Relaxed structures: HfTi2

The outermost plane of Ti on both faces of a (100) film of HfTi2 was replaced by Nb or Ta. The film has 18 atoms in its cell. They relaxed, at the in-plane lattice that an earlier step gave it.

A (100) film of HfTi2, about 7 Å thick ({111} on the underlying cubic axes), relaxed in PBEsol (VASP):
18
Lattice="8.9377 0 0 0 5.0895 0 0 0 17.8365" pbc="T T F"
Hf 1.468 4.294 6.478
Hf 7.47 4.294 6.478
Ti 4.469 4.286 6.636
Ti 3.01 1.582 6.725
Ti 5.928 1.582 6.725
Ti 0 1.701 6.745
Ti 1.446 0.854 8.918
Ti 4.469 0.854 8.918
Ti 7.492 0.854 8.918
Ti 0 3.399 8.918
Hf 2.928 3.399 8.918
Hf 6.009 3.399 8.918
Ti 0 0.008 11.092
Ti 3.01 0.127 11.112
Ti 5.928 0.127 11.112
Ti 4.469 2.512 11.2
Hf 1.468 2.505 11.359
Hf 7.47 2.505 11.359

A (100) film of HfTi2, about 7 Å thick ({111} on the underlying cubic axes), with Nb for the outermost Ti, relaxed in PBEsol (VASP):
18
Lattice="8.9377 0 0 0 5.0895 0 0 0 17.9041" pbc="T T F"
Hf 1.502 3.596 6.381
Hf 7.436 3.596 6.381
Nb 4.469 3.285 6.595
Nb 3.006 0.923 6.714
Nb 5.932 0.923 6.714
Nb 0 1.123 6.731
Ti 1.459 0.854 8.952
Ti 4.469 0.854 8.952
Ti 7.479 0.854 8.952
Ti 0 3.399 8.952
Hf 2.951 3.399 8.952
Hf 5.987 3.399 8.952
Nb 0 0.586 11.173
Nb 3.006 0.786 11.19
Nb 5.932 0.786 11.19
Nb 4.469 3.514 11.309
Hf 1.502 3.203 11.523
Hf 7.436 3.203 11.523

A (100) film of HfTi2, about 7 Å thick ({111} on the underlying cubic axes), with Ta for the outermost Ti, relaxed in PBEsol (VASP):
18
Lattice="8.9377 0 0 0 5.0895 0 0 0 17.9041" pbc="T T F"
Hf 1.48 4.276 6.334
Hf 7.457 4.276 6.334
Ta 3.027 1.589 6.65
Ta 5.911 1.589 6.65
Ta 4.469 4.207 6.701
Ta 0 1.704 6.799
Ti 1.476 0.854 8.952
Ti 4.469 0.854 8.952
Ti 7.462 0.854 8.952
Ti 0 3.399 8.952
Hf 2.877 3.399 8.952
Hf 6.06 3.399 8.952
Ta 0 0.005 11.105
Ta 4.469 2.591 11.203
Ta 3.027 0.12 11.254
Ta 5.911 0.12 11.254
Hf 1.48 2.522 11.57
Hf 7.457 2.522 11.57
